Relaxed structures: LiGaO2

In LiGaO2, a fraction x of the O atoms was replaced by S. Every composition used one cell of 16 atoms with 8 of these sites, and the atoms and the lattice relaxed.

Li2Ga2S3O (Pc), relaxed in PBEsol (VASP):
{"group": "Pc", "cell": {"a": 5.821, "b": 6.37, "c": 9.232, "beta": 126.66}, "sites": [["Ga", "2a", 0.6721, 0.1872, 0.6299], ["Ga", "2a", 0.8971, 0.3157, 0.3968], ["Li", "2a", 0.1043, 0.0946, 0.1246], ["Li", "2a", 0.314, 0.3118, 0.8372], ["O", "2a", 0.9751, 0.1946, 0.6083], ["S", "2a", 0.2685, 0.3173, 0.378], ["S", "2a", 0.5392, 0.1434, 0.1425], ["S", "2a", 0.7762, 0.3414, 0.8828]]}
